Orthorhombic AgBiNb2O6 from first principles

This crystal was modelled from AuBiV2O6 (Pmm2; itself made from PbTiO3 by substitution) by replacing V by Nb, then replacing Au by Ag.

How was it computed?
We optimised the atoms and lattice with plane-wave PBEsol in GPAW, keeping the symmetry. We then ran LAK (VASP) on the result.

Computing times, on virtual CPUs of a shared server
Method | k-points | One run
PBEsol (GPAW) | 9×4×7 | 3.7 min on 8 CPUs
LAK (VASP) | 9×4×7 | not given
One run is the wall time to compute the 10-atom cell from scratch, at fixed geometry with those k-points, plus any analysis of its bands, orbitals and charges, which differs between methods.

Spin-orbit coupling is left out of the properties listed below, though the crystal holds Bi. In LAK, the conduction edge lies off the points of symmetry and was only roughly located, which at times puts the electron mass 10% or more off.

Where are the atoms?
The crystal is orthorhombic (Pmm2). Its primitive cell in fractional coordinates:
a, b, c = 3.708, 7.759, 4.328 Å; α, β, γ = 90°, 90°, 90°
O 0.5 0 0.6116
O 0 0.2675 0.496
O 0.5 0.2849 0.968
O 0.5 0.5 0.492
O 0 0.7325 0.496
O 0.5 0.7151 0.968
Nb 0.5 0.2172 0.3816
Nb 0.5 0.7828 0.3816
Ag 0 0 0.9987
Bi 0 0.5 0.8263

Nb has 5 O at 1.87 to 2.25 Å; Bi has 8 O at 2.30 to 2.57 Å.

What does the calculation predict?
Method | Band gap (eV) | Formation energy (eV/atom) | Volume per atom (Å³) | Harmonic-mean electron mass (m_e)
PBEsol | 0.22 | −1.879 | 12.45 | n/a
LAK | 0.30 | n/a | n/a | 0.439

Local-orbital PBE in the program SIESTA disagrees on the volume per atom, giving 13.71 Å³. The machine-learned potential MACE-MPA-0 has no result, as it relaxes the crystal to another structure.